WMoSSe3 (Pmn21)

The starting structure is that of WSe2 (P6_3/mmc), with 1/4 of the Se replaced by S and 1/2 of the W replaced by Mo in one ordered arrangement.

How was it computed?
Structure relaxed by PBE+D3(BJ) in our DFT code. Also run on that structure: the hybrid HSE06@PBE (GPAW). Relaxed separately: the machine-learned potential PET-OMat-S+D3(BJ).

Computing times, on virtual CPUs of a shared Intel Xeon (Granite Rapids) server
Method | k-points | One run
PBE+D3(BJ) (our DFT code) | 7×4×2 | 2.6 min on 1 CPU
r2SCAN+D3(BJ) (our DFT code) | 7×4×2 | 55 s on 2 CPUs
HSE06@PBE (GPAW) | 4×2×1 | not given
PET-OMat-S+D3(BJ) | n/a | under 1 s on 1 CPU
One run is the wall time to compute the 12-atom cell from scratch, at fixed geometry with those k-points, plus any analysis of its bands, orbitals and charges, which differs between methods.

The HSE06@PBE k-mesh misses a band edge, which was reached by a step of 0.30 eV along the PBE+D3(BJ) bands. Spin-orbit coupling is left out of the properties listed below, though the crystal holds W. The formation energy's elemental references include the S8 molecule.

Where are the atoms?
The crystal is orthorhombic (Pmn21). Its primitive cell in extended XYZ format, in Å:
12
Lattice="3.2454 0 0 0 5.6202 0 0 0 12.6285" pbc="T T T"
S 1.623 5.159 7.915
S 0 0.461 1.6
Se 1.623 5.164 11.155
Se 1.623 3.277 4.808
Se 1.623 3.268 1.441
Se 0 2.343 11.122
Se 0 0.456 4.841
Se 0 2.352 7.755
Mo 1.623 3.299 9.445
Mo 0 2.321 3.131
W 1.623 5.159 3.122
W 0 0.462 9.437

What does the calculation predict?
Property | PBE+D3(BJ) | HSE06@PBE | PET-OMat-S+D3(BJ)
Band gap (eV) | 0.77 | 1.22 | n/a
Formation energy (eV/atom) | −0.714 | n/a | −0.712
Volume per atom (Å³) | 19.20 | n/a | 19.26
Bulk modulus (GPa) | 58 | n/a | 56
Harmonic-mean hole mass (m_e) | 0.87 | n/a | n/a
Shear modulus (GPa) | 44 | n/a | 36

In PBE+D3(BJ) the gap is indirect; the valence edge is mainly Mo d and W d; the conduction edge is mainly Mo d and W d.

What is known of its stability?
At 0 K, PBE+D3(BJ) finds no imaginary vibration at the zone centre.